Crystal record: NaCuH2S2 (Pccm)

This crystal was derived from NaAgH2S2 (Pma2; itself made from NaOH by substitution) by replacing Ag by Cu.

Method
Structure relaxed by PBE in the program GPAW. Also run on that structure: the hybrid HSE06 (VASP) and RPBE+U (VASP; U = 5.2 eV on Cu d).

Computing times, on virtual CPUs of a shared server
Method | k-points | One run
PBE (GPAW) | 3×4×4 | 2.1 min on 2 CPUs
RPBE+U (VASP) | 3×4×4 | not given
mBJ (VASP) | 3×4×4 | not given
HSE06 (VASP) | 2×2×3 | not given
One run is the wall time to compute the 12-atom cell from scratch, at fixed geometry with those k-points, plus any analysis of its bands, orbitals and charges, which differs between methods.

An atom moved by 0.9 Å as the cell relaxed, so its bonds may not be those that it was built with. The cell's proportions changed by 61% as it relaxed. A machine-learned potential finds that this structure, once disturbed, distorts and gains at least 10 meV per atom. The formation energy's elemental references include the S8 molecule.

Properties
Property | Method and value
Band gap (eV) | PBE gives 1.57, HSE06 gives 2.98, RPBE+U gives 2.39
Formation energy (eV/atom) | PBE gives −0.374
Volume per atom (Å³) | PBE gives 17.10
Harmonic-mean electron mass (m_e) | PBE gives 0.344

In PBE the gap is direct; the valence edge is mainly Cu d and S p; the conduction edge is mainly S s and Na s. mBJ in the program VASP disagrees on the harmonic-mean electron mass, giving 0.682 m_e.

Stability
At 0 K, the machine-learned potential PET-OMat-S finds it unstable, with imaginary vibration at the zone centre (down to 70i cm⁻¹).

Structure
The crystal is orthorhombic (Pccm). Its primitive cell in POSCAR format:
NaCuH2S2
1.0
6.4768 0 0
0 4.8474 0
0 0 6.5366
H Na S Cu
4 2 4 2
Direct
0.75 0.0098 0.2763
0.25 0.0098 0.5571
0.25 0.9902 0.2763
0.75 0.9902 0.5571
0 0 0.9167
0.5 0 0.9167
0.75 0.2736 0.2032
0.25 0.2736 0.6301
0.25 0.7264 0.2032
0.75 0.7264 0.6301
0.5 0.5 0.4167
0 0.5 0.4167

Cu has 4 S at 2.40 Å.